Trigonal Li4In2PbSn from first principles

This crystal was built from Li4Cd2PbSn (R-3m; itself made from Li2CdSn by substitution) by replacing Cd by In.

The geometry is from PBE (GPAW, 550 eV cutoff) under symmetry constraints. Values from the machine-learned potential SevenNet-l3i5 follow a separate relaxation.

Computing times, on virtual CPUs of a shared server
Method | k-points | One run
PBE (GPAW) | 9×9×9 | 3.2 min on 8 CPUs
r2SCAN+D3(BJ) (VASP) | 9×9×9 | not given
SevenNet-l3i5 | n/a | under 1 s on 1 CPU
One run is the wall time to compute the 8-atom cell from scratch, at fixed geometry with those k-points, plus any analysis of its bands, orbitals and charges, which differs between methods.

The density of states is a broadened average over interpolated bands, and can be 20% or more from the value at the Fermi level itself.

Property | PBE | SevenNet-l3i5
Formation energy (eV/atom) | −0.299 | −0.304
Volume per atom (Å³) | 20.51 | 20.65
Bulk modulus (GPa) | n/a | 30
Density of states at E_F (states/eV per atom) | 0.34 | n/a

It has no band gap in PBE.

At 0 K, SevenNet-l3i5 finds a vibration that is very soft or unstable.

data_Li4In2PbSn
_symmetry_space_group_name_H-M 'R-3m'
_symmetry_Int_Tables_number 166
_cell_length_a 4.877
_cell_length_b 4.877
_cell_length_c 23.901
_cell_angle_alpha 90
_cell_angle_beta 90
_cell_angle_gamma 120
loop_
_atom_site_label
_atom_site_fract_x
_atom_site_fract_y
_atom_site_fract_z
Li1 0 0 0.3764
Li2 0 0 0.1259
In1 0 0 0.2491
Sn1 0 0 0.5
Pb1 0 0 0